Relaxed structures: Al2TeSe

One point defect at a time was put into Al2TeSe: Te-on-Se antisite; Al vacancy (next to 1 Al and 3 Te). The perfect cell has 28 atoms. Its lattice was held, and the atoms relaxed.

A neutral Te-on-Se antisite in Al2TeSe (R3m), 28-atom cell, relaxed in PBE+D3(BJ) (VASP):
{"group": "R3", "cell": {"a": 10.321, "c": 24.917}, "sites": [["Al", "3a", 0, 0, 0.8912], ["Al", "3a", 0, 0, 0.9936], ["Al", "9b", 0.0445, 0.8091, 0.557], ["Al", "9b", 0.046, 0.8101, 0.6594], ["Al", "9b", 0.1314, 0.4142, 0.8903], ["Al", "9b", 0.1372, 0.4227, 0.9921], ["Se", "9b", 0.0427, 0.8091, 0.8464], ["Se", "9b", 0.1434, 0.4335, 0.1786], ["Te", "3a", 0, 0, 0.1746], ["Te", "3a", 0, 0, 0.3763], ["Te", "9b", 0.0465, 0.8073, 0.0476], ["Te", "9b", 0.1427, 0.4297, 0.3818]]}

A neutral Al vacancy (next to 1 Al and 3 Te) in Al2TeSe (R3m), 28-atom cell, relaxed in PBE+D3(BJ) (VASP):
{"group": "R3", "cell": {"a": 10.321, "c": 24.917}, "sites": [["Al", "3a", 0, 0, 0.0752], ["Al", "9b", 0.0473, 0.8228, 0.8005], ["Al", "9b", 0.0475, 0.815, 0.6984], ["Al", "9b", 0.1448, 0.4422, 0.1331], ["Al", "9b", 0.1468, 0.4376, 0.031], ["Se", "3a", 0, 0, 0.315], ["Se", "9b", 0.0442, 0.8245, 0.0048], ["Se", "9b", 0.143, 0.4257, 0.3194], ["Te", "3a", 0, 0, 0.5288], ["Te", "9b", 0.0421, 0.8321, 0.1662], ["Te", "9b", 0.1433, 0.4245, 0.5271]]}
